Relaxed structures: Ge

In pure Ge, one Ge atom in 54 was replaced by V, Mo or W. All runs used one cell of 54 atoms, in which the atoms and the lattice relaxed.

Ge (Fd-3m), relaxed in r2SCAN+D3(BJ)-ATM:
{"group": "Fd-3m", "origin": 2, "cell": {"a": 5.654}, "sites": [["Ge", "8b", 0.125, 0.125, 0.625]]}

Ge (Fd-3m), relaxed in PBE0:
{"group": "Fd-3m", "origin": 2, "cell": {"a": 5.68}, "sites": [["Ge", "8b", 0.125, 0.125, 0.625]]}

V substituting for Ge in Ge (Fd-3m), 1 in 54, spin-polarized, relaxed in r2SCAN:
{"group": "F-43m", "cell": {"a": 17.045}, "sites": [["Ge", "4b", 0, 0, 0.5], ["Ge", "16e", 0.0832, 0.0832, 0.0832], ["Ge", "16e", 0.0834, 0.0834, 0.4166], ["Ge", "16e", 0.1664, 0.1664, 0.8336], ["Ge", "16e", 0.1667, 0.1667, 0.1667], ["Ge", "24f", 0, 0, 0.1671], ["Ge", "24g", 0.0829, 0.25, 0.25], ["Ge", "48h", 0.0005, 0.1665, 0.6665], ["Ge", "48h", 0.0834, 0.0834, 0.7511], ["V", "4d", 0.25, 0.25, 0.75]]}

V substituting for Ge in Ge (Fd-3m), 1 in 54, spin-polarized, relaxed in PBEsol:
{"group": "F-43m", "cell": {"a": 17.032}, "sites": [["Ge", "4b", 0, 0, 0.5], ["Ge", "16e", 0.0833, 0.0833, 0.0833], ["Ge", "16e", 0.0834, 0.0834, 0.4166], ["Ge", "16e", 0.1667, 0.1667, 0.1667], ["Ge", "16e", 0.1674, 0.1674, 0.8326], ["Ge", "24f", 0, 0, 0.1669], ["Ge", "24g", 0.0829, 0.25, 0.25], ["Ge", "48h", 0.0004, 0.1665, 0.6665], ["Ge", "48h", 0.0834, 0.0834, 0.7508], ["V", "4d", 0.25, 0.25, 0.75]]}

V substituting for Ge in Ge (Fd-3m), 1 in 54, spin-polarized, relaxed in r2SCAN+D3(BJ)-ATM:
{"group": "F-43m", "cell": {"a": 16.985}, "sites": [["Ge", "4b", 0, 0, 0.5], ["Ge", "16e", 0.0832, 0.0832, 0.0832], ["Ge", "16e", 0.0834, 0.0834, 0.4166], ["Ge", "16e", 0.1664, 0.1664, 0.8336], ["Ge", "16e", 0.1667, 0.1667, 0.1667], ["Ge", "24f", 0, 0, 0.1671], ["Ge", "24g", 0.0829, 0.25, 0.25], ["Ge", "48h", 0.0005, 0.1665, 0.6665], ["Ge", "48h", 0.0834, 0.0834, 0.751], ["V", "4d", 0.25, 0.25, 0.75]]}

Mo substituting for Ge in Ge (Fd-3m), 1 in 54, spin-polarized, relaxed in r2SCAN:
{"group": "F-43m", "cell": {"a": 17.044}, "sites": [["Ge", "4b", 0, 0, 0.5], ["Ge", "16e", 0.0833, 0.0833, 0.4167], ["Ge", "16e", 0.0834, 0.0834, 0.0834], ["Ge", "16e", 0.1655, 0.1655, 0.8345], ["Ge", "16e", 0.1668, 0.1668, 0.1668], ["Ge", "24f", 0, 0, 0.1665], ["Ge", "24g", 0.0833, 0.25, 0.25], ["Ge", "48h", 0.0001, 0.1666, 0.3334], ["Ge", "48h", 0.0829, 0.0829, 0.7499], ["Mo", "4d", 0.25, 0.25, 0.75]]}

Mo substituting for Ge in Ge (Fd-3m), 1 in 54, spin-polarized, relaxed in PBEsol:
{"group": "F-43m", "cell": {"a": 17.036}, "sites": [["Ge", "4b", 0, 0, 0.5], ["Ge", "16e", 0.0833, 0.0833, 0.4167], ["Ge", "16e", 0.0834, 0.0834, 0.0834], ["Ge", "16e", 0.1664, 0.1664, 0.8336], ["Ge", "16e", 0.1668, 0.1668, 0.1668], ["Ge", "24f", 0, 0, 0.1664], ["Ge", "24g", 0.0832, 0.25, 0.25], ["Ge", "48h", 0, 0.1666, 0.3334], ["Ge", "48h", 0.0831, 0.0831, 0.7499], ["Mo", "4d", 0.25, 0.25, 0.75]]}

Mo substituting for Ge in Ge (Fd-3m), 1 in 54, spin-polarized, relaxed in r2SCAN+D3(BJ)-ATM:
{"group": "F-43m", "cell": {"a": 16.985}, "sites": [["Ge", "4b", 0, 0, 0.5], ["Ge", "16e", 0.0833, 0.0833, 0.4167], ["Ge", "16e", 0.0834, 0.0834, 0.0834], ["Ge", "16e", 0.1655, 0.1655, 0.8345], ["Ge", "16e", 0.1668, 0.1668, 0.1668], ["Ge", "24f", 0, 0, 0.1665], ["Ge", "24g", 0.0833, 0.25, 0.25], ["Ge", "48h", 0, 0.1666, 0.3334], ["Ge", "48h", 0.0829, 0.0829, 0.7499], ["Mo", "4d", 0.25, 0.25, 0.75]]}

Mo substituting for Ge in Ge (Fd-3m), 1 in 54, spin-polarized, relaxed in HSE06:
{"group": "F-43m", "cell": {"a": 17.079}, "sites": [["Ge", "4b", 0, 0, 0.5], ["Ge", "16e", 0.0833, 0.0833, 0.4167], ["Ge", "16e", 0.0834, 0.0834, 0.0834], ["Ge", "16e", 0.1654, 0.1654, 0.8346], ["Ge", "16e", 0.1667, 0.1667, 0.1667], ["Ge", "24f", 0, 0, 0.1664], ["Ge", "24g", 0.0833, 0.25, 0.25], ["Ge", "48h", 0.0001, 0.1666, 0.3334], ["Ge", "48h", 0.0829, 0.0829, 0.7498], ["Mo", "4d", 0.25, 0.25, 0.75]]}

Mo substituting for Ge in Ge (Fd-3m), 1 in 54, spin-polarized, relaxed in PBE0:
{"group": "F-43m", "cell": {"a": 17.062}, "sites": [["Ge", "4b", 0, 0, 0.5], ["Ge", "16e", 0.0833, 0.0833, 0.4167], ["Ge", "16e", 0.0834, 0.0834, 0.0834], ["Ge", "16e", 0.1653, 0.1653, 0.8347], ["Ge", "16e", 0.1667, 0.1667, 0.1667], ["Ge", "24f", 0, 0, 0.1664], ["Ge", "24g", 0.0833, 0.25, 0.25], ["Ge", "48h", 0.0001, 0.1666, 0.3334], ["Ge", "48h", 0.0829, 0.0829, 0.7498], ["Mo", "4d", 0.25, 0.25, 0.75]]}

W substituting for Ge in Ge (Fd-3m), 1 in 54, relaxed in r2SCAN (doubtful: a missing or small moment may come from starting with too little spin, or none):
{"group": "F-43m", "cell": {"a": 17.04}, "sites": [["Ge", "4b", 0, 0, 0.5], ["Ge", "16e", 0.0833, 0.0833, 0.4167], ["Ge", "16e", 0.0834, 0.0834, 0.0834], ["Ge", "16e", 0.1668, 0.1668, 0.1668], ["Ge", "16e", 0.1669, 0.1669, 0.8331], ["Ge", "24f", 0, 0, 0.1663], ["Ge", "24g", 0.0832, 0.25, 0.25], ["Ge", "48h", 0.0001, 0.1666, 0.3334], ["Ge", "48h", 0.0829, 0.0829, 0.7498], ["W", "4d", 0.25, 0.25, 0.75]]}

W substituting for Ge in Ge (Fd-3m), 1 in 54, relaxed in PBEsol (doubtful: a missing or small moment may come from starting with too little spin, or none):
{"group": "F-43m", "cell": {"a": 17.034}, "sites": [["Ge", "4b", 0, 0, 0.5], ["Ge", "16e", 0.0833, 0.0833, 0.4167], ["Ge", "16e", 0.0834, 0.0834, 0.0834], ["Ge", "16e", 0.1668, 0.1668, 0.1668], ["Ge", "16e", 0.1673, 0.1673, 0.8327], ["Ge", "24f", 0, 0, 0.1663], ["Ge", "24g", 0.0832, 0.25, 0.25], ["Ge", "48h", 0.0001, 0.1666, 0.3334], ["Ge", "48h", 0.083, 0.083, 0.7499], ["W", "4d", 0.25, 0.25, 0.75]]}

W substituting for Ge in Ge (Fd-3m), 1 in 54, relaxed in r2SCAN+D3(BJ)-ATM (doubtful: a missing or small moment may come from starting with too little spin, or none):
{"group": "F-43m", "cell": {"a": 16.981}, "sites": [["Ge", "4b", 0, 0, 0.5], ["Ge", "16e", 0.0833, 0.0833, 0.4167], ["Ge", "16e", 0.0834, 0.0834, 0.0834], ["Ge", "16e", 0.1668, 0.1668, 0.1668], ["Ge", "16e", 0.1668, 0.1668, 0.8331], ["Ge", "24f", 0, 0, 0.1663], ["Ge", "24g", 0.0832, 0.25, 0.25], ["Ge", "48h", 0.0001, 0.1666, 0.3334], ["Ge", "48h", 0.0829, 0.0829, 0.7498], ["W", "4d", 0.25, 0.25, 0.75]]}
